Relaxed structures: Ti3W2VN6

Hydrostatic pressure was applied to Ti3W2VN6. The atoms and the lattice relaxed at each pressure.

Ti3W2VN6 (Amm2), relaxed in PBE (VASP):
{"group": "Amm2", "cell": {"a": 5.353, "b": 2.884, "c": 14.976}, "sites": [["N", "4c", 0.2492, 0, 0.667], ["N", "4c", 0.2493, 0, 0.333], ["N", "4c", 0.2533, 0, 0.9997], ["Ti", "2a", 0, 0, 0.5593], ["Ti", "2a", 0, 0, 0.8852], ["Ti", "2b", 0.5, 0, 0.7775], ["V", "2a", 0, 0, 0.2238], ["W", "2b", 0.5, 0, 0.1117], ["W", "2b", 0.5, 0, 0.4429]]}

Ti3W2VN6 (Amm2), relaxed in MS2 (VASP):
{"group": "Amm2", "cell": {"a": 5.35, "b": 2.864, "c": 14.898}, "sites": [["N", "4c", 0.2498, 0, 0.667], ["N", "4c", 0.25, 0, 0.3332], ["N", "4c", 0.2529, 0, 0.9996], ["Ti", "2a", 0, 0, 0.5595], ["Ti", "2a", 0, 0, 0.8854], ["Ti", "2b", 0.5, 0, 0.7773], ["V", "2a", 0, 0, 0.2237], ["W", "2b", 0.5, 0, 0.1115], ["W", "2b", 0.5, 0, 0.4431]]}

Ti3W2VN6 (Amm2), relaxed in LDA (SIESTA):
{"group": "Amm2", "cell": {"a": 5.266, "b": 2.841, "c": 14.746}, "sites": [["N", "4c", 0.2479, 0, 0.6675], ["N", "4c", 0.249, 0, 0.3326], ["N", "4c", 0.2525, 0, 0.9997], ["Ti", "2a", 0, 0, 0.5587], ["Ti", "2a", 0, 0, 0.8856], ["Ti", "2b", 0.5, 0, 0.7775], ["V", "2a", 0, 0, 0.2239], ["W", "2b", 0.5, 0, 0.1119], ["W", "2b", 0.5, 0, 0.4428]]}

Ti3W2VN6 (Amm2), at 2 GPa, relaxed in PBE (VASP):
{"group": "Amm2", "cell": {"a": 5.341, "b": 2.878, "c": 14.944}, "sites": [["N", "4c", 0.249, 0, 0.6671], ["N", "4c", 0.2492, 0, 0.3329], ["N", "4c", 0.253, 0, 0.9997], ["Ti", "2a", 0, 0, 0.5592], ["Ti", "2a", 0, 0, 0.8853], ["Ti", "2b", 0.5, 0, 0.7775], ["V", "2a", 0, 0, 0.2238], ["W", "2b", 0.5, 0, 0.1118], ["W", "2b", 0.5, 0, 0.4429]]}

Ti3W2VN6 (Amm2), at 2 GPa, relaxed in LDA (SIESTA):
{"group": "Amm2", "cell": {"a": 5.257, "b": 2.836, "c": 14.718}, "sites": [["N", "4c", 0.2477, 0, 0.6676], ["N", "4c", 0.2489, 0, 0.3325], ["N", "4c", 0.2523, 0, 0.9997], ["Ti", "2a", 0, 0, 0.5587], ["Ti", "2a", 0, 0, 0.8856], ["Ti", "2b", 0.5, 0, 0.7775], ["V", "2a", 0, 0, 0.2239], ["W", "2b", 0.5, 0, 0.112], ["W", "2b", 0.5, 0, 0.4428]]}

Ti3W2VN6 (Amm2), at 4 GPa, relaxed in PBE (VASP):
{"group": "Amm2", "cell": {"a": 5.33, "b": 2.872, "c": 14.912}, "sites": [["N", "4c", 0.2488, 0, 0.3328], ["N", "4c", 0.2492, 0, 0.6672], ["N", "4c", 0.2527, 0, 0.0003], ["Ti", "2a", 0, 0, 0.1147], ["Ti", "2a", 0, 0, 0.4409], ["Ti", "2b", 0.5, 0, 0.2224], ["V", "2a", 0, 0, 0.7762], ["W", "2b", 0.5, 0, 0.5571], ["W", "2b", 0.5, 0, 0.8882]]}

Ti3W2VN6 (Amm2), at 4 GPa, relaxed in LDA (SIESTA):
{"group": "Amm2", "cell": {"a": 5.247, "b": 2.831, "c": 14.691}, "sites": [["N", "4c", 0.2476, 0, 0.6676], ["N", "4c", 0.2489, 0, 0.3325], ["N", "4c", 0.252, 0, 0.9997], ["Ti", "2a", 0, 0, 0.5586], ["Ti", "2a", 0, 0, 0.8857], ["Ti", "2b", 0.5, 0, 0.7775], ["V", "2a", 0, 0, 0.2239], ["W", "2b", 0.5, 0, 0.112], ["W", "2b", 0.5, 0, 0.4428]]}

Ti3W2VN6 (Amm2), at 6 GPa, relaxed in PBE (VASP):
{"group": "Amm2", "cell": {"a": 5.32, "b": 2.866, "c": 14.881}, "sites": [["N", "4c", 0.2485, 0, 0.6673], ["N", "4c", 0.2491, 0, 0.3328], ["N", "4c", 0.2525, 0, 0.9997], ["Ti", "2a", 0, 0, 0.559], ["Ti", "2a", 0, 0, 0.8854], ["Ti", "2b", 0.5, 0, 0.7776], ["V", "2a", 0, 0, 0.2238], ["W", "2b", 0.5, 0, 0.1119], ["W", "2b", 0.5, 0, 0.4428]]}

Ti3W2VN6 (Amm2), at 6 GPa, relaxed in MS2 (VASP):
{"group": "Amm2", "cell": {"a": 5.319, "b": 2.847, "c": 14.809}, "sites": [["N", "4c", 0.2492, 0, 0.6672], ["N", "4c", 0.2498, 0, 0.333], ["N", "4c", 0.2522, 0, 0.9996], ["Ti", "2a", 0, 0, 0.5593], ["Ti", "2a", 0, 0, 0.8855], ["Ti", "2b", 0.5, 0, 0.7773], ["V", "2a", 0, 0, 0.2238], ["W", "2b", 0.5, 0, 0.1116], ["W", "2b", 0.5, 0, 0.443]]}

Ti3W2VN6 (Amm2), at 6 GPa, relaxed in LDA (SIESTA):
{"group": "Amm2", "cell": {"a": 5.238, "b": 2.826, "c": 14.664}, "sites": [["N", "4c", 0.2474, 0, 0.6677], ["N", "4c", 0.2488, 0, 0.3324], ["N", "4c", 0.2518, 0, 0.9997], ["Ti", "2a", 0, 0, 0.5586], ["Ti", "2a", 0, 0, 0.8857], ["Ti", "2b", 0.5, 0, 0.7775], ["V", "2a", 0, 0, 0.2238], ["W", "2b", 0.5, 0, 0.112], ["W", "2b", 0.5, 0, 0.4427]]}
